Relaxed structures: InAlPSb

In InAlPSb, one Al atom in 8 was replaced by Mg, Zn or Cd. All runs used one cell of 32 atoms, in which the atoms and the lattice relaxed.

Mg substituting for Al in InAlPSb (Pmm2), 1 in 8, relaxed in PBEsol (VASP):
{"group": "Fmm2", "cell": {"a": 16.636, "b": 17.111, "c": 12.222}, "sites": [["Al", "4a", 0, 0, 0.9879], ["Al", "8b", 0.25, 0.25, 0.4868], ["Al", "8c", 0, 0.2494, 0.9909], ["Al", "8d", 0.2461, 0, 0.9847], ["In", "16e", 0.1236, 0.1264, 0.7661], ["In", "16e", 0.128, 0.1249, 0.2654], ["Mg", "4a", 0, 0, 0.477], ["P", "8d", 0.1224, 0, 0.8828], ["P", "8d", 0.1344, 0, 0.3794], ["P", "16e", 0.1249, 0.2496, 0.3855], ["Sb", "8c", 0, 0.1238, 0.1173], ["Sb", "8c", 0, 0.1258, 0.616], ["Sb", "16e", 0.2485, 0.1251, 0.6128]]}

Zn substituting for Al in InAlPSb (Pmm2), 1 in 8, relaxed in PBEsol (VASP):
{"group": "Fmm2", "cell": {"a": 16.506, "b": 17.065, "c": 12.2}, "sites": [["Al", "4a", 0, 0, 0.9871], ["Al", "8b", 0.25, 0.25, 0.4869], ["Al", "8c", 0, 0.2491, 0.4898], ["Al", "8d", 0.2499, 0, 0.985], ["In", "16e", 0.1229, 0.1259, 0.7648], ["In", "16e", 0.1261, 0.1235, 0.2669], ["P", "8d", 0.1244, 0, 0.8828], ["P", "8d", 0.1255, 0, 0.385], ["P", "16e", 0.1247, 0.2496, 0.3841], ["Sb", "8c", 0, 0.1217, 0.6113], ["Sb", "8c", 0, 0.1247, 0.1153], ["Sb", "16e", 0.2495, 0.1249, 0.6136], ["Zn", "4a", 0, 0, 0.4833]]}

Cd substituting for Al in InAlPSb (Pmm2), 1 in 8, relaxed in PBEsol (VASP):
{"group": "Fmm2", "cell": {"a": 16.639, "b": 17.102, "c": 12.238}, "sites": [["Al", "4a", 0, 0, 0.9874], ["Al", "8b", 0.25, 0.25, 0.4871], ["Al", "8c", 0, 0.2489, 0.9892], ["Al", "8d", 0.247, 0, 0.9844], ["Cd", "4a", 0, 0, 0.4832], ["In", "16e", 0.1244, 0.1264, 0.7663], ["In", "16e", 0.1278, 0.1248, 0.2647], ["P", "8d", 0.1228, 0, 0.8829], ["P", "8d", 0.1333, 0, 0.3786], ["P", "16e", 0.1252, 0.2493, 0.3852], ["Sb", "8c", 0, 0.1239, 0.1168], ["Sb", "8c", 0, 0.1281, 0.618], ["Sb", "16e", 0.2486, 0.1249, 0.6126]]}
